CoNiSi2P2 (R3m)

CoNiSi2P2 was built from CoNiSi2As2 (R3m; itself made from NiSi2 by substitution) by replacing As by P.

The geometry is from PBE (VASP, 450 eV cutoff) under symmetry constraints. Values from the machine-learned potential MACE-MPA-0 follow a separate relaxation.

Computing times, on virtual CPUs of a shared server
Method | k-points | One run
PBE (VASP) | 11×11×11 | 2.7 min on 1 CPU
MACE-MPA-0 | n/a | under 1 s on 1 CPU
One run is the wall time to compute the 6-atom cell from scratch, at fixed geometry with those k-points, plus any analysis of its bands, orbitals and charges, which differs between methods.

The density of states is a broadened average over interpolated bands, and can be 20% or more from the value at the Fermi level itself. The properties listed below are for a state with no moment on Co or Ni. The formation energy's elemental references include orthorhombic P.

Property | PBE | MACE-MPA-0
Formation energy (eV/atom) | −0.260 | −0.291
Volume per atom (Å³) | 13.37 | 13.15
Bulk modulus (GPa) | n/a | 161
Density of states at E_F (states/eV per atom) | 0.44 | n/a

It has no band gap in PBE, and the states at the Fermi level are mainly Co d and Ni d.

At 0 K, MACE-MPA-0 finds no imaginary vibration in a supercell of 48 atoms.

The crystal is trigonal (R3m). Its primitive cell in fractional coordinates:
a, b, c = 3.935, 3.935, 6.399 Å; α, β, γ = 107.91°, 90°, 120°
Si 0.3688 0.7376 0.1064
Si 0.8721 0.7443 0.6164
Co 0.9999 0.9999 0.9998
Ni 0.4994 0.9988 0.4982
P 0.1288 0.2577 0.3865
P 0.6309 0.2618 0.8926